Relaxed structures from a DFT study of S on O's site in Nb2O5 (C2/c)

They can include metastable forms and reference structures, such as a clean host or a free molecule. Learned potentials proposed many of the starting structures, and made any amorphous part.

A periodic cell (Nb48O119S), relaxed in r2SCAN:
168
Lattice="-12.7944 0 -0.0595 -3.5454 7.3394 -10.813 -3.5454 -7.3394 -10.813" pbc="T T T"
O -17.438 -0.353 -20.991
O -7.437 0.476 -20.249
O -10.267 -0.382 -19.644
O -12.779 0.277 -19.147
O -15.633 -0.269 -18.776
O -11.768 -2.095 -18.268
O -18.15 0.365 -18.304
Nb -9.989 -1.209 -17.589
Nb -6.367 -1.183 -17.563
O -8.192 -0.563 -17.63
Nb -16.369 1.277 -17.613
Nb -12.789 1.254 -17.605
O -14.572 1.984 -17.612
O -17.357 -2.088 -16.962
O -17.399 2.842 -17.021
O -10.977 0.36 -16.932
S -7.357 1.93 -16.683
O -13.503 -0.292 -16.458
O -7.09 -2.754 -16.419
O -16.384 0.289 -16.077
O -10.003 2.733 -16.054
O -9.948 -2.181 -16.048
O -12.463 -2.815 -15.564
O -12.509 2.076 -15.559
O -6.073 -0.49 -15.464
Nb -17.115 3.595 -14.956
O -8.872 -4.441 -14.876
Nb -10.658 -3.717 -14.885
Nb -7.081 -3.719 -14.877
O -15.261 -2.005 -14.916
Nb -17.051 -1.28 -14.897
Nb -13.484 -1.271 -14.917
Nb -10.684 1.189 -14.889
O -15.307 2.916 -14.949
Nb -13.515 3.633 -14.928
O -8.943 0.37 -14.775
Nb -7.124 1.004 -14.698
O -11.694 4.54 -14.258
O -5.269 -2.837 -14.195
O -11.702 -0.362 -14.236
O -5.308 2.056 -14.204
O -14.201 -4.613 -13.762
O -14.211 0.294 -13.771
O -14.22 5.175 -13.757
O -7.79 -2.175 -13.7
O -7.822 2.67 -13.683
O -17.045 -5.192 -13.379
O -10.652 -2.722 -13.357
O -17.043 -0.283 -13.368
O -10.674 2.178 -13.359
O -17.082 4.604 -13.432
O -13.178 -2.081 -12.868
O -13.181 2.833 -12.885
O -6.787 5.24 -12.867
O -6.776 -4.547 -12.828
O -6.764 0.318 -12.726
Nb -11.377 -6.072 -12.196
Nb -7.808 -6.086 -12.198
O -9.59 -5.351 -12.197
Nb -14.194 -3.63 -12.227
Nb -4.968 -3.645 -12.16
O -15.982 -2.908 -12.217
Nb -11.373 -1.175 -12.2
O -9.581 -0.471 -12.15
Nb -14.181 1.283 -12.242
O -15.97 2.012 -12.219
Nb -11.375 3.737 -12.211
Nb -7.804 3.704 -12.188
O -9.586 4.447 -12.209
Nb -4.984 6.139 -12.187
Nb -14.208 6.161 -12.222
Nb -7.815 -1.247 -12.126
Nb -4.945 1.265 -12.138
O -12.388 0.379 -11.562
O -12.404 5.267 -11.552
O -12.393 -4.526 -11.548
O -5.988 -2.113 -11.481
O -5.991 2.801 -11.519
O -14.909 -5.187 -11.087
O -14.914 -0.257 -11.098
O -14.923 4.626 -11.051
O -8.535 -2.765 -11.012
O -8.516 2.163 -11.017
O -8.53 7.05 -11.037
O -11.369 -7.055 -10.662
O -11.367 -2.165 -10.668
O -11.359 2.747 -10.678
O -4.965 -4.64 -10.635
O -4.944 0.278 -10.604
O -4.973 5.163 -10.647
O -13.883 -2.788 -10.185
O -13.88 2.099 -10.184
O -7.504 -5.273 -10.148
O -7.48 -0.386 -10.113
O -7.497 4.523 -10.149
Nb -14.884 -1.219 -9.557
Nb -5.696 -6.186 -9.486
Nb -14.902 -6.139 -9.532
O -10.309 -4.446 -9.486
Nb -12.089 -3.695 -9.5
Nb -8.521 -3.749 -9.463
O -3.867 -1.971 -9.457
Nb -5.671 -1.272 -9.453
O -10.292 0.46 -9.499
Nb -12.067 1.209 -9.513
Nb -8.504 1.172 -9.489
O -3.897 2.907 -9.467
Nb -14.905 3.63 -9.524
Nb -5.69 3.618 -9.477
O -10.312 5.349 -9.501
Nb -12.096 6.085 -9.496
Nb -8.524 6.065 -9.503
O -13.101 -5.248 -8.858
O -13.083 -0.331 -8.879
O -6.719 -2.812 -8.816
O -6.704 2.07 -8.823
O -13.106 4.537 -8.85
O -2.78 -4.489 -8.414
O -9.235 -2.169 -8.337
O -2.825 0.317 -8.328
O -9.23 2.714 -8.328
O -2.818 5.165 -8.277
O -5.739 -5.164 -7.976
O -12.076 -2.703 -7.972
O -12.067 2.181 -7.97
O -5.671 -0.279 -7.927
O -5.714 4.581 -7.939
O -14.553 -1.966 -7.515
O -14.592 2.814 -7.476
O -8.223 -4.525 -7.438
O -8.19 0.362 -7.445
Nb -2.814 -3.477 -6.894
Nb -6.408 -3.616 -6.786
O -4.636 -2.828 -6.845
Nb -9.213 -1.179 -6.806
Nb -12.759 -1.144 -6.796
O -10.981 -0.412 -6.804
Nb -6.393 1.27 -6.771
Nb -2.821 1.274 -6.776
O -4.609 1.995 -6.767
Nb -12.793 3.711 -6.798
Nb -9.233 3.695 -6.793
O -11.008 4.439 -6.799
O -13.811 0.384 -6.162
O -7.423 -2.08 -6.136
O -7.424 2.805 -6.121
O -9.954 -2.715 -5.646
O -3.543 -0.281 -5.625
O -9.95 2.16 -5.635
O -12.807 -2.159 -5.289
O -12.787 2.725 -5.264
O -6.391 0.279 -5.241
O -2.549 -2.817 -4.782
O -8.912 -0.363 -4.754
O -2.517 2.077 -4.718
O -5.332 -1.999 -4.096
Nb -7.117 -1.263 -4.077
Nb -3.55 -1.267 -4.09
O -11.726 0.445 -4.109
Nb -13.512 1.177 -4.108
Nb -9.941 1.173 -4.101
O -1.748 -0.368 -3.417
O -8.139 2.079 -3.429
O -4.271 0.273 -2.924
O -7.108 -0.283 -2.541
O -9.634 0.361 -2.058
O -12.453 -0.463 -1.415
O -2.461 0.344 -0.711

A periodic cell (Nb48O119S, charge +2), relaxed in r2SCAN:
168
Lattice="-12.7944 0 -0.0595 -3.5454 7.3394 -10.813 -3.5454 -7.3394 -10.813" pbc="T T T"
O -17.439 -0.351 -20.993
O -7.44 0.446 -20.275
O -10.268 -0.377 -19.637
O -12.779 0.287 -19.131
O -15.661 -0.272 -18.763
O -11.762 -2.081 -18.253
O -18.192 0.373 -18.286
Nb -9.972 -1.212 -17.589
Nb -6.38 -1.213 -17.601
O -8.181 -0.536 -17.626
Nb -16.358 1.249 -17.62
Nb -12.775 1.256 -17.597
O -14.573 1.986 -17.588
O -17.366 -2.071 -16.951
O -17.548 2.744 -16.963
O -10.931 0.398 -16.93
S -7.788 2.076 -16.532
O -7.088 -2.724 -16.405
O -13.447 -0.247 -16.4
O -9.318 2.613 -16.225
O -16.351 0.284 -16.074
O -9.951 -2.163 -16.035
O -12.317 2.193 -15.614
O -12.46 -2.801 -15.545
O -6.083 -0.352 -15.541
O -15.289 2.923 -14.957
O -8.866 -4.425 -14.861
Nb -10.652 -3.713 -14.873
Nb -7.075 -3.711 -14.872
O -15.266 -2 -14.906
Nb -17.042 -1.272 -14.918
Nb -13.489 -1.288 -14.887
Nb -10.698 1.139 -14.895
Nb -17.11 3.612 -14.941
Nb -13.508 3.666 -14.919
O -8.902 0.363 -14.75
Nb -7.101 0.909 -14.518
O -5.278 -2.796 -14.207
O -11.656 -0.346 -14.208
O -5.332 2.058 -14.188
O -11.681 4.57 -14.242
O -14.199 -4.607 -13.751
O -14.182 0.297 -13.769
O -14.201 5.179 -13.762
O -7.777 -2.142 -13.69
O -7.825 2.672 -13.661
O -17.044 -5.168 -13.386
O -17.089 -0.252 -13.393
O -10.628 2.23 -13.438
O -17.068 4.596 -13.415
O -10.648 -2.719 -13.337
O -13.167 -2.07 -12.866
O -13.149 2.823 -12.903
O -6.773 5.255 -12.858
O -6.775 -4.524 -12.828
O -6.797 0.342 -12.654
Nb -11.377 -6.062 -12.18
Nb -7.809 -6.069 -12.196
O -9.59 -5.337 -12.18
Nb -14.196 -3.629 -12.215
Nb -4.959 -3.64 -12.156
O -15.977 -2.893 -12.221
Nb -11.357 -1.202 -12.156
Nb -14.137 1.28 -12.233
O -15.93 2.038 -12.22
Nb -11.355 3.745 -12.218
Nb -7.8 3.721 -12.182
O -9.575 4.467 -12.191
Nb -14.203 6.167 -12.216
Nb -4.985 6.153 -12.18
Nb -7.843 -1.313 -12.062
O -9.579 -0.468 -12.121
Nb -4.89 1.321 -12.14
O -12.379 0.364 -11.551
O -12.395 -4.517 -11.533
O -5.981 -2.095 -11.474
O -5.971 2.815 -11.518
O -12.39 5.265 -11.54
O -14.914 -5.164 -11.058
O -14.916 -0.256 -11.108
O -14.908 4.618 -11.067
O -8.557 -2.795 -10.995
O -8.502 2.175 -11.008
O -8.52 7.063 -11.027
O -11.344 2.722 -10.703
O -11.372 -7.047 -10.646
O -4.957 -4.635 -10.641
O -11.343 -2.171 -10.618
O -4.905 0.317 -10.601
O -4.973 5.178 -10.641
O -13.877 -2.78 -10.171
O -13.864 2.093 -10.184
O -7.506 -5.263 -10.136
O -7.475 -0.382 -10.096
O -7.489 4.529 -10.14
Nb -14.881 -1.199 -9.556
Nb -14.915 -6.154 -9.523
Nb -5.687 -6.197 -9.5
O -10.331 -4.476 -9.47
Nb -12.123 -3.699 -9.484
O -3.86 -1.965 -9.469
Nb -5.623 -1.187 -9.493
O -10.28 0.46 -9.479
Nb -12.052 1.215 -9.503
Nb -8.497 1.189 -9.482
O -3.894 2.905 -9.479
Nb -14.898 3.623 -9.538
Nb -5.68 3.628 -9.47
O -10.307 5.36 -9.481
Nb -12.088 6.079 -9.501
Nb -8.511 6.069 -9.501
Nb -8.571 -3.794 -9.435
O -13.079 -0.334 -8.864
O -13.107 4.541 -8.854
O -13.121 -5.248 -8.83
O -6.678 -2.798 -8.83
O -6.697 2.081 -8.814
O -2.813 -4.542 -8.346
O -9.201 -2.181 -8.312
O -2.82 0.331 -8.332
O -9.223 2.724 -8.319
O -2.836 5.162 -8.324
O -5.701 -5.143 -8.017
O -12.095 -2.715 -7.952
O -12.058 2.195 -7.967
O -5.657 -0.262 -7.928
O -5.696 4.588 -7.927
O -14.583 -1.972 -7.511
O -14.59 2.825 -7.477
O -8.183 -4.525 -7.441
O -8.18 0.361 -7.429
Nb -6.39 -3.477 -6.983
Nb -2.782 -3.495 -6.857
O -4.624 -2.792 -6.858
Nb -9.226 -1.156 -6.793
Nb -12.772 -1.136 -6.799
O -10.99 -0.413 -6.806
Nb -6.391 1.291 -6.763
Nb -2.822 1.285 -6.775
O -4.607 2.01 -6.763
Nb -12.794 3.72 -6.801
Nb -9.234 3.707 -6.787
O -11.008 4.452 -6.784
O -13.809 0.388 -6.158
O -7.417 -2.128 -6.095
O -7.419 2.82 -6.107
O -9.962 -2.693 -5.638
O -3.535 -0.268 -5.621
O -9.942 2.174 -5.623
O -12.826 -2.191 -5.311
O -12.786 2.737 -5.268
O -6.386 0.282 -5.241
O -2.545 -2.809 -4.755
O -8.9 -0.355 -4.757
O -2.514 2.096 -4.717
O -5.321 -1.986 -4.081
Nb -7.098 -1.232 -4.053
Nb -3.545 -1.245 -4.081
O -11.719 0.457 -4.111
Nb -13.504 1.188 -4.108
Nb -9.933 1.181 -4.093
O -1.736 -0.357 -3.412
O -8.133 2.089 -3.419
O -4.267 0.293 -2.921
O -7.088 -0.264 -2.517
O -9.625 0.365 -2.052
O -12.443 -0.463 -1.427
O -2.457 0.361 -0.714

A periodic cell (Nb48O119S, charge +4), relaxed in r2SCAN:
168
Lattice="-12.7944 0 -0.0595 -3.5454 7.3394 -10.813 -3.5454 -7.3394 -10.813" pbc="T T T"
O -17.426 -0.347 -20.982
O -7.43 0.431 -20.254
O -10.252 -0.364 -19.634
O -12.809 0.299 -19.174
O -15.613 -0.275 -18.77
O -11.736 -2.079 -18.269
O -18.127 0.321 -18.3
Nb -9.936 -1.165 -17.588
Nb -6.347 -1.236 -17.648
O -8.122 -0.469 -17.567
Nb -16.34 1.236 -17.611
Nb -12.822 1.191 -17.58
O -14.584 1.998 -17.592
O -17.348 -2.115 -16.964
O -11.019 0.35 -16.974
O -17.441 2.762 -16.887
O -13.521 -0.315 -16.452
O -7.112 -2.63 -16.294
O -9.927 -2.185 -16.075
O -16.281 0.234 -16.088
O -9.906 2.705 -16.02
O -5.974 -0.376 -15.665
O -12.442 -2.81 -15.574
O -12.498 2.087 -15.563
O -9.087 0.308 -15.083
Nb -16.943 -1.323 -14.958
Nb -16.917 3.831 -14.979
Nb -10.629 -3.718 -14.892
O -15.215 -2.068 -14.852
Nb -13.436 -1.279 -14.886
Nb -10.794 1.264 -14.895
S -6.883 2.165 -14.885
O -15.251 2.899 -14.913
Nb -13.482 3.713 -14.901
O -8.833 -4.409 -14.839
Nb -7.024 -3.776 -14.847
Nb -7.447 -0.308 -14.524
O -5.433 2.249 -14.262
O -5.279 -2.775 -14.192
O -11.712 -0.357 -14.229
O -11.662 4.529 -14.25
O -7.783 2.895 -13.867
O -14.227 0.276 -13.771
O -14.204 5.204 -13.759
O -14.199 -4.626 -13.742
O -7.78 -2.037 -13.647
O -17.145 -0.239 -13.476
O -17.047 -5.151 -13.39
O -10.64 -2.706 -13.373
O -17 4.651 -13.368
O -10.627 2.148 -13.325
O -13.16 -2.095 -12.856
O -13.16 2.815 -12.872
O -6.783 -4.483 -12.821
O -6.896 0.281 -12.768
O -6.754 5.279 -12.829
Nb -14.218 1.279 -12.255
O -16.034 1.959 -12.259
Nb -11.368 -6.071 -12.18
Nb -7.8 -6.052 -12.165
O -9.578 -5.345 -12.174
Nb -14.192 -3.651 -12.21
O -15.975 -2.882 -12.191
Nb -11.391 -1.198 -12.188
O -9.566 -0.498 -12.171
Nb -11.387 3.731 -12.206
O -9.549 4.41 -12.233
Nb -14.196 6.194 -12.202
Nb -4.962 6.195 -12.151
Nb -4.941 -3.635 -12.14
Nb -4.998 1.202 -12.143
Nb -7.772 3.802 -12.076
Nb -7.922 -1.374 -11.737
O -12.405 0.358 -11.566
O -12.375 5.268 -11.551
O -12.395 -4.527 -11.523
O -6.004 2.772 -11.546
O -5.999 -2.119 -11.431
O -14.936 -0.279 -11.11
O -8.499 2.149 -11.058
O -14.892 4.607 -11.087
O -14.927 -5.142 -11.013
O -8.615 -2.905 -10.959
O -8.51 7.056 -11.033
O -11.352 2.75 -10.668
O -11.358 -7.055 -10.647
O -4.951 -4.629 -10.611
O -11.356 -2.174 -10.647
O -4.974 0.238 -10.613
O -4.969 5.166 -10.64
O -13.874 -2.793 -10.16
O -13.874 2.06 -10.206
O -7.49 4.525 -10.195
O -7.491 -5.282 -10.106
O -7.509 -0.398 -10.066
Nb -14.893 -1.231 -9.568
Nb -12.051 1.199 -9.553
Nb -14.877 3.609 -9.563
Nb -5.65 -6.167 -9.451
Nb -14.903 -6.149 -9.492
Nb -12.105 -3.693 -9.483
O -10.277 0.462 -9.52
Nb -8.525 1.283 -9.454
O -3.874 2.868 -9.488
Nb -5.626 3.625 -9.47
O -10.283 5.351 -9.507
Nb -12.073 6.077 -9.497
Nb -8.516 6.11 -9.479
O -10.313 -4.485 -9.43
O -3.859 -2.028 -9.395
Nb -5.629 -1.318 -9.397
Nb -8.538 -3.879 -9.281
O -13.085 -0.363 -8.856
O -13.102 4.531 -8.868
O -13.119 -5.231 -8.812
O -6.682 -2.837 -8.767
O -6.689 2.091 -8.832
O -2.857 5.118 -8.351
O -9.196 -2.17 -8.335
O -2.819 0.294 -8.342
O -9.236 2.758 -8.346
O -2.84 -4.672 -8.162
O -12.073 -2.699 -7.954
O -12.058 2.153 -7.994
O -5.67 4.625 -7.954
O -5.677 -5.186 -7.904
O -5.646 -0.29 -7.896
O -14.576 -2.044 -7.511
O -8.173 0.379 -7.45
O -14.579 2.805 -7.493
O -8.215 -4.556 -7.389
Nb -12.694 -1.055 -6.883
Nb -2.679 -3.518 -6.752
Nb -9.135 -1.181 -6.804
O -10.941 -0.398 -6.804
Nb -6.373 1.287 -6.771
Nb -2.823 1.268 -6.803
O -4.589 2.026 -6.779
Nb -12.779 3.673 -6.827
Nb -9.218 3.741 -6.773
O -10.999 4.441 -6.811
Nb -6.326 -3.638 -6.742
O -4.54 -3.002 -6.625
O -13.788 0.384 -6.173
O -7.389 -2.094 -6.124
O -7.407 2.815 -6.127
O -9.938 -2.705 -5.65
O -3.527 -0.251 -5.621
O -9.928 2.177 -5.638
O -12.731 -2.097 -5.309
O -12.767 2.721 -5.274
O -6.379 0.305 -5.231
O -8.888 -0.359 -4.752
O -2.466 -2.737 -4.721
O -2.501 2.096 -4.743
O -5.302 -1.951 -4.081
Nb -7.089 -1.231 -4.07
Nb -3.535 -1.2 -4.066
O -11.694 0.45 -4.094
Nb -13.457 1.18 -4.102
Nb -9.901 1.192 -4.106
O -1.711 -0.338 -3.39
O -8.121 2.091 -3.423
O -4.232 0.322 -2.902
O -7.089 -0.277 -2.523
O -9.611 0.37 -2.047
O -12.423 -0.42 -1.392
O -2.443 0.382 -0.684

A periodic cell (Nb48O119S, charge +1, atomic moments summing to 0.7 μB), relaxed in r2SCAN:
168
Lattice="-12.7944 0 -0.0595 -3.5454 7.3394 -10.813 -3.5454 -7.3394 -10.813" pbc="T T T"
O -17.443 -0.347 -20.982
O -7.438 0.477 -20.249
O -10.27 -0.386 -19.644
O -12.783 0.281 -19.147
O -15.668 -0.274 -18.759
O -11.771 -2.097 -18.265
O -18.2 0.389 -18.268
Nb -9.992 -1.217 -17.588
Nb -6.374 -1.221 -17.586
O -8.192 -0.577 -17.629
Nb -12.79 1.239 -17.601
Nb -16.365 1.27 -17.611
O -14.576 1.981 -17.596
O -17.441 2.824 -17
O -17.363 -2.075 -16.949
O -10.975 0.36 -16.936
S -7.397 1.903 -16.695
O -7.086 -2.747 -16.41
O -13.494 -0.289 -16.444
O -16.381 0.29 -16.068
O -9.897 2.704 -16.073
O -9.953 -2.184 -16.044
O -12.464 -2.817 -15.554
O -12.471 2.102 -15.562
O -6.102 -0.409 -15.487
O -8.866 -4.439 -14.859
Nb -10.654 -3.724 -14.881
Nb -7.075 -3.719 -14.867
O -15.26 -1.999 -14.89
Nb -17.032 -1.276 -14.904
Nb -13.469 -1.277 -14.904
Nb -10.704 1.205 -14.893
O -15.308 2.922 -14.944
Nb -17.125 3.59 -14.938
Nb -13.523 3.649 -14.917
O -8.921 0.386 -14.779
Nb -7.125 0.921 -14.535
O -5.271 -2.814 -14.201
O -11.686 -0.361 -14.235
O -5.314 2.047 -14.176
O -11.69 4.545 -14.246
O -14.198 -4.607 -13.755
O -14.197 0.299 -13.773
O -14.214 5.182 -13.751
O -7.781 -2.163 -13.686
O -7.825 2.687 -13.726
O -17.045 -5.182 -13.381
O -17.067 -0.274 -13.37
O -10.673 2.182 -13.362
O -17.083 4.601 -13.421
O -10.653 -2.726 -13.35
O -13.173 -2.077 -12.863
O -13.171 2.836 -12.88
O -6.788 5.239 -12.861
O -6.775 -4.538 -12.825
O -6.778 0.321 -12.68
Nb -11.378 -6.072 -12.185
Nb -7.81 -6.081 -12.195
O -9.592 -5.349 -12.19
Nb -14.19 -3.629 -12.218
Nb -4.956 -3.647 -12.156
O -15.976 -2.901 -12.207
Nb -11.363 -1.186 -12.189
Nb -14.149 1.272 -12.236
O -15.939 2.019 -12.194
Nb -11.374 3.746 -12.201
Nb -7.799 3.696 -12.199
O -9.576 4.44 -12.206
Nb -4.986 6.144 -12.184
Nb -14.212 6.167 -12.212
Nb -7.839 -1.323 -12.064
O -9.574 -0.476 -12.136
Nb -4.899 1.275 -12.109
O -12.379 0.372 -11.555
O -12.395 -4.525 -11.538
O -5.978 -2.112 -11.465
O -5.984 2.795 -11.524
O -12.4 5.273 -11.539
O -14.913 -5.177 -11.074
O -14.913 -0.266 -11.104
O -14.913 4.621 -11.055
O -8.554 -2.802 -10.999
O -8.502 2.155 -11.027
O -8.529 7.052 -11.035
O -11.359 -2.169 -10.653
O -11.355 2.742 -10.676
O -11.373 -7.048 -10.645
O -4.96 -4.639 -10.633
O -4.927 0.276 -10.583
O -4.975 5.167 -10.643
O -13.876 -2.786 -10.172
O -13.869 2.089 -10.175
O -7.498 4.517 -10.158
O -7.508 -5.273 -10.141
O -7.476 -0.394 -10.095
Nb -14.878 -1.209 -9.553
Nb -5.697 -6.19 -9.486
Nb -14.906 -6.134 -9.522
O -10.313 -4.452 -9.467
Nb -12.099 -3.693 -9.489
O -10.281 0.458 -9.488
Nb -12.053 1.208 -9.499
Nb -8.493 1.175 -9.49
O -3.897 2.904 -9.473
Nb -14.9 3.613 -9.534
Nb -5.689 3.619 -9.477
O -10.314 5.358 -9.491
Nb -12.097 6.084 -9.491
Nb -8.518 6.06 -9.507
Nb -8.531 -3.777 -9.42
O -3.855 -1.972 -9.427
Nb -5.658 -1.271 -9.439
O -13.074 -0.332 -8.873
O -13.108 4.536 -8.85
O -13.105 -5.248 -8.841
O -6.713 -2.811 -8.808
O -6.699 2.066 -8.82
O -2.776 -4.489 -8.387
O -9.233 -2.164 -8.332
O -2.818 0.334 -8.333
O -9.226 2.715 -8.33
O -2.826 5.163 -8.312
O -5.743 -5.155 -7.987
O -12.083 -2.705 -7.959
O -12.064 2.182 -7.956
O -5.663 -0.288 -7.907
O -5.717 4.573 -7.936
O -14.55 -1.945 -7.508
O -14.593 2.823 -7.472
O -8.224 -4.524 -7.432
O -8.185 0.364 -7.437
Nb -2.788 -3.457 -6.88
Nb -6.405 -3.603 -6.794
O -4.624 -2.85 -6.812
Nb -9.211 -1.171 -6.801
Nb -12.754 -1.14 -6.78
O -10.978 -0.413 -6.793
Nb -6.391 1.27 -6.764
Nb -2.82 1.278 -6.773
O -4.607 1.997 -6.76
Nb -12.794 3.712 -6.796
Nb -9.234 3.689 -6.792
O -11.01 4.44 -6.79
O -13.807 0.391 -6.154
O -7.425 -2.089 -6.123
O -7.423 2.804 -6.115
O -9.957 -2.709 -5.637
O -3.537 -0.284 -5.628
O -9.949 2.161 -5.629
O -12.816 -2.166 -5.283
O -12.788 2.734 -5.259
O -6.39 0.283 -5.23
O -2.552 -2.822 -4.77
O -8.906 -0.358 -4.744
O -2.517 2.082 -4.709
O -5.328 -1.991 -4.087
Nb -7.115 -1.253 -4.062
Nb -3.551 -1.258 -4.084
O -11.723 0.448 -4.105
Nb -13.508 1.178 -4.107
Nb -9.938 1.176 -4.093
O -1.745 -0.365 -3.413
O -8.137 2.078 -3.422
O -4.267 0.283 -2.924
O -7.104 -0.284 -2.522
O -9.634 0.365 -2.048
O -12.454 -0.457 -1.415
O -2.46 0.35 -0.71

A periodic cell (Nb48O119S, charge +3, atomic moments summing to 0.7 μB), relaxed in r2SCAN:
168
Lattice="-12.7944 0 -0.0595 -3.5454 7.3394 -10.813 -3.5454 -7.3394 -10.813" pbc="T T T"
O -17.437 -0.353 -20.991
O -7.443 0.437 -20.274
O -10.26 -0.373 -19.625
O -12.772 0.284 -19.114
O -15.658 -0.266 -18.755
O -18.186 0.373 -18.276
O -11.742 -2.075 -18.24
Nb -9.946 -1.198 -17.576
Nb -6.379 -1.206 -17.588
O -8.164 -0.441 -17.565
Nb -16.354 1.245 -17.618
Nb -12.777 1.241 -17.575
O -14.566 1.981 -17.578
O -17.557 2.745 -16.961
O -17.368 -2.056 -16.936
O -10.917 0.405 -16.917
O -7.097 -2.715 -16.399
O -13.437 -0.253 -16.389
S -7.812 2.135 -16.435
O -9.292 2.576 -16.202
O -16.356 0.294 -16.063
O -9.944 -2.16 -16.031
O -12.314 2.176 -15.599
O -12.456 -2.802 -15.536
O -6.098 -0.346 -15.518
O -15.294 2.923 -14.96
Nb -10.645 -3.715 -14.868
Nb -7.067 -3.702 -14.864
O -15.27 -2.002 -14.899
Nb -17.042 -1.268 -14.91
Nb -13.493 -1.302 -14.874
Nb -10.718 1.122 -14.877
Nb -17.115 3.595 -14.948
Nb -13.509 3.664 -14.91
O -8.858 -4.414 -14.846
O -8.9 0.336 -14.763
Nb -7.12 0.82 -14.403
O -5.274 -2.791 -14.199
O -11.656 -0.357 -14.188
O -5.337 2.036 -14.168
O -11.675 4.558 -14.238
O -14.202 -4.611 -13.754
O -14.171 0.304 -13.772
O -14.196 5.169 -13.761
O -7.759 -2.112 -13.682
O -7.809 2.643 -13.68
O -17.048 -5.175 -13.378
O -17.09 -0.242 -13.386
O -10.615 2.218 -13.434
O -17.079 4.591 -13.432
O -10.644 -2.72 -13.33
O -13.169 -2.072 -12.863
O -13.132 2.819 -12.904
O -6.771 5.243 -12.861
O -6.778 -4.518 -12.818
O -6.79 0.324 -12.592
Nb -11.374 -6.065 -12.175
Nb -7.805 -6.074 -12.191
O -9.585 -5.345 -12.173
Nb -14.199 -3.639 -12.216
O -15.979 -2.896 -12.218
Nb -14.105 1.273 -12.231
Nb -4.846 1.363 -12.161
O -15.903 2.066 -12.22
Nb -7.788 3.709 -12.19
Nb -11.347 3.75 -12.215
O -9.559 4.455 -12.197
Nb -14.2 6.165 -12.213
Nb -4.983 6.154 -12.181
Nb -4.957 -3.647 -12.147
Nb -11.344 -1.213 -12.145
O -9.57 -0.474 -12.108
Nb -7.857 -1.372 -12.008
O -12.401 -4.52 -11.533
O -5.973 -2.091 -11.463
O -12.376 0.359 -11.543
O -5.954 2.82 -11.523
O -12.379 5.263 -11.533
O -14.928 -0.252 -11.124
O -14.899 4.621 -11.059
O -14.916 -5.159 -11.04
O -8.577 -2.836 -10.989
O -8.486 2.168 -11.012
O -8.514 7.063 -11.016
O -11.339 2.718 -10.702
O -11.371 -7.05 -10.64
O -4.96 -4.636 -10.627
O -11.331 -2.179 -10.606
O -4.874 0.347 -10.6
O -4.964 5.174 -10.646
O -13.877 -2.775 -10.166
O -13.859 2.094 -10.176
O -7.505 -5.27 -10.114
O -7.475 -0.393 -10.083
O -7.479 4.524 -10.146
Nb -14.878 -1.176 -9.563
Nb -14.914 -6.17 -9.517
Nb -5.682 -6.193 -9.482
O -10.358 -4.511 -9.47
Nb -12.155 -3.689 -9.479
O -3.848 -1.965 -9.454
Nb -5.585 -1.123 -9.527
O -10.272 0.465 -9.467
Nb -12.042 1.225 -9.492
Nb -8.49 1.194 -9.476
O -3.887 2.911 -9.473
Nb -14.889 3.626 -9.53
Nb -5.668 3.638 -9.458
O -10.298 5.359 -9.468
Nb -12.076 6.079 -9.495
Nb -8.498 6.063 -9.493
Nb -8.617 -3.843 -9.409
O -6.656 -2.79 -8.857
O -13.072 -0.334 -8.857
O -13.136 -5.243 -8.817
O -6.687 2.088 -8.808
O -13.106 4.548 -8.841
O -2.837 -4.568 -8.311
O -9.181 -2.209 -8.301
O -2.813 0.339 -8.333
O -9.213 2.73 -8.315
O -2.841 5.171 -8.309
O -5.665 -5.159 -7.973
O -12.054 2.199 -7.952
O -12.097 -2.721 -7.94
O -5.65 -0.272 -7.92
O -5.659 4.621 -7.922
O -14.575 -1.97 -7.525
O -14.587 2.832 -7.466
O -8.166 -4.533 -7.444
O -8.172 0.352 -7.425
Nb -6.392 -3.431 -7.082
Nb -2.761 -3.47 -6.87
O -4.622 -2.807 -6.839
Nb -9.212 -1.165 -6.787
Nb -12.759 -1.128 -6.793
O -10.975 -0.424 -6.798
Nb -6.389 1.285 -6.754
Nb -2.818 1.29 -6.77
O -4.601 2.005 -6.757
Nb -12.791 3.727 -6.789
Nb -9.223 3.714 -6.782
O -11.002 4.455 -6.773
O -13.802 0.389 -6.158
O -7.394 -2.142 -6.091
O -7.41 2.819 -6.098
O -9.948 -2.709 -5.635
O -3.523 -0.279 -5.625
O -9.93 2.174 -5.621
O -12.855 -2.194 -5.313
O -12.789 2.742 -5.258
O -6.38 0.28 -5.231
O -2.586 -2.857 -4.766
O -8.896 -0.367 -4.762
O -2.515 2.1 -4.713
O -5.316 -1.997 -4.081
Nb -3.546 -1.246 -4.08
O -11.717 0.457 -4.118
Nb -13.502 1.187 -4.104
Nb -9.927 1.179 -4.094
Nb -7.096 -1.242 -4.049
O -1.736 -0.368 -3.418
O -8.129 2.087 -3.416
O -4.264 0.288 -2.919
O -7.089 -0.27 -2.514
O -9.623 0.361 -2.053
O -12.438 -0.469 -1.436
O -2.453 0.359 -0.708
